Relaxed structures: NbW3S2Se6

One point defect at a time was put into NbW3S2Se6: Se-on-S antisite; Se vacancy (site 1 of 3); Se-on-W antisite (next to 4 S and 2 Se). The perfect cell has 24 atoms. Its lattice was held, and the atoms relaxed.

NbW3S2Se6 (Imm2), relaxed in r2SCAN+D3(BJ):
{"group": "Imm2", "cell": {"a": 3.307, "b": 25.542, "c": 5.73}, "sites": [["Nb", "2b", 0, 0.5, 0.3407], ["S", "4d", 0, 0.44, 0.6744], ["Se", "4d", 0, 0.0656, 0.6623], ["Se", "4d", 0, 0.185, 0.3312], ["Se", "4d", 0, 0.3149, 0.3323], ["W", "2a", 0, 0, 0.3289], ["W", "4d", 0, 0.2499, 0.6651]]}

NbW3S2Se6 (Imm2), relaxed in rVV10:
{"group": "Imm2", "cell": {"a": 3.357, "b": 25.793, "c": 5.817}, "sites": [["Nb", "2a", 0, 0, 0.3412], ["S", "4d", 0, 0.0604, 0.6743], ["Se", "4d", 0, 0.1844, 0.3322], ["Se", "4d", 0, 0.3156, 0.331], ["Se", "4d", 0, 0.4338, 0.6627], ["W", "2b", 0, 0.5, 0.3286], ["W", "4d", 0, 0.2501, 0.6649]]}

A neutral Se-on-S antisite in NbW3S2Se6 (Imm2), 24-atom cell, relaxed in r2SCAN+D3(BJ):
24
Lattice="-6.614 0 0 3.307 0 5.7298 -1.6535 12.771 -2.8649" pbc="T T T"
Se -6.614 11.115 -1.873
S -3.307 11.254 -1.874
Se -4.961 4.718 -0.958
Se -1.653 4.719 -0.959
Se -4.957 8.033 -0.963
Se -1.657 8.033 -0.963
W -4.961 6.378 0.949
W -1.653 6.378 0.949
Se -4.961 11.114 0.932
Se -1.653 11.114 0.932
S -4.961 1.51 1.002
S -1.653 1.571 0.988
W -3.262 0.024 1.895
W -0.045 0.024 1.896
Se -3.307 4.718 1.901
Se 0 4.716 1.9
Se -3.307 8.034 1.904
Se 0 8.036 1.907
Se -3.31 1.709 3.794
Se 0.003 1.71 3.794
W -3.307 6.375 3.813
W 0 6.372 3.812
Nb -1.653 0.027 4.786
Nb 1.653 0.028 4.812

A neutral Se-on-S antisite in NbW3S2Se6 (Imm2), 24-atom cell, relaxed in rVV10:
24
Lattice="-6.715 0 0 3.3575 0 5.8169 -1.6787 12.8966 -2.9085" pbc="T T T"
Se -6.715 11.207 -1.904
S -3.357 11.358 -1.903
Se -5.037 4.746 -0.972
Se -1.678 4.747 -0.973
Se -5.033 8.129 -0.978
Se -1.682 8.129 -0.978
Se -5.037 11.21 0.947
Se -1.678 11.21 0.947
S -5.036 1.536 1.016
S -1.679 1.598 1.003
W -5.037 6.44 0.964
W -1.678 6.44 0.964
W -3.314 0.026 1.923
W -0.043 0.027 1.923
Se -3.358 4.744 1.929
Se 0.001 4.742 1.928
Se -3.357 8.13 1.933
Se 0 8.133 1.936
Se -3.361 1.743 3.854
Se 0.003 1.743 3.854
W -3.357 6.437 3.871
W 0 6.432 3.869
Nb -1.679 0.03 4.86
Nb 1.678 0.03 4.887

A neutral Se vacancy (site 1 of 3) in NbW3S2Se6 (Imm2), 24-atom cell, relaxed in r2SCAN+D3(BJ):
23
Lattice="-6.614 0 0 3.307 0 5.7298 -1.6535 12.771 -2.8649" pbc="T T T"
S -3.342 11.25 -1.849
S -6.58 11.25 -1.849
Se -4.959 4.739 -0.95
Se -4.961 8.058 -0.953
Se -1.653 8.058 -0.958
W -1.654 12.762 -0.994
Se -1.655 4.742 -0.948
W -4.961 12.764 -0.873
Se -1.654 11.087 0.916
S -4.926 1.488 0.954
S -1.688 1.488 0.954
W -4.961 6.396 0.957
W -1.653 6.403 0.957
Se -3.305 4.74 1.907
Se -0.001 4.737 1.909
Se -3.312 8.057 1.915
Se 0.005 8.057 1.915
Nb -3.428 12.726 1.859
Nb 0.12 12.726 1.859
Se 0 1.62 3.824
Se -3.308 1.772 3.793
W -3.306 6.395 3.822
W 0 6.396 3.822

A neutral Se vacancy (site 1 of 3) in NbW3S2Se6 (Imm2), 24-atom cell, relaxed in rVV10:
23
Lattice="-6.715 0 0 3.3575 0 5.8169 -1.6787 12.8966 -2.9085" pbc="T T T"
S -6.682 11.353 -1.877
S -3.391 11.353 -1.877
Se -5.035 4.766 -0.966
Se -1.68 4.768 -0.964
Se -5.037 8.153 -0.969
Se -1.678 8.152 -0.974
W -1.679 12.893 -1.01
W -5.036 12.893 -0.901
Se -1.679 11.185 0.936
S -5.004 1.514 0.968
S -1.711 1.514 0.968
W -5.037 6.455 0.97
W -1.678 6.462 0.971
Se -3.356 4.766 1.934
Se -0.002 4.762 1.937
Se -3.363 8.151 1.942
Se 0.005 8.152 1.943
Nb -3.474 12.854 1.9
Nb 0.116 12.854 1.9
Se 0 1.651 3.886
Se -3.358 1.797 3.85
W -3.357 6.454 3.878
W -0.001 6.455 3.878

A neutral Se-on-W antisite (next to 4 S and 2 Se) in NbW3S2Se6 (Imm2), 24-atom cell, relaxed in r2SCAN+D3(BJ):
24
Lattice="-6.614 0 0 3.307 0 5.7298 -1.6535 12.771 -2.8649" pbc="T T T"
S -6.719 11.178 -1.848
S -3.199 11.177 -1.849
Se -4.961 8.045 -0.951
Se -1.654 8.043 -0.954
Se -4.958 4.728 -0.942
Se -1.656 4.728 -0.945
Se -1.654 11.126 0.924
S -5.066 1.593 1.017
S -1.545 1.594 1.016
W -4.959 6.391 0.963
W -1.655 6.388 0.961
Se -4.962 11.001 1.097
Se -3.306 0 1.262
W 0.001 0 1.847
Se -3.307 4.726 1.914
Se 0 4.728 1.911
Se -3.305 8.043 1.923
Se -0.002 8.043 1.92
Se -0.001 1.645 3.789
W -3.306 6.38 3.828
W -0.001 6.383 3.826
Se -3.308 1.77 3.962
Nb -1.742 0 4.854
Nb 1.74 0 4.854

A neutral Se-on-W antisite (next to 4 S and 2 Se) in NbW3S2Se6 (Imm2), 24-atom cell, relaxed in rVV10:
24
Lattice="-6.715 0 0 3.3575 0 5.8169 -1.6787 12.8966 -2.9085" pbc="T T T"
S -6.835 11.271 -1.881
S -3.235 11.272 -1.88
Se -5.035 4.758 -0.956
Se -1.682 4.757 -0.959
Se -5.038 8.143 -0.965
Se -1.68 8.139 -0.967
Se -1.677 11.218 0.945
S -5.157 1.626 1.027
S -1.556 1.624 1.028
W -5.036 6.454 0.978
W -1.681 6.45 0.976
Se -5.036 11.101 1.107
Se -3.357 0 1.277
W 0.003 0 1.886
Se -3.359 4.753 1.944
Se -0.001 4.757 1.941
Se -0.004 8.139 1.949
Se -3.356 8.139 1.953
Se 0.001 1.679 3.854
W -3.357 6.443 3.887
W -0.003 6.446 3.884
Se -3.357 1.796 4.016
Nb -1.763 0 4.929
Nb 1.766 0 4.929
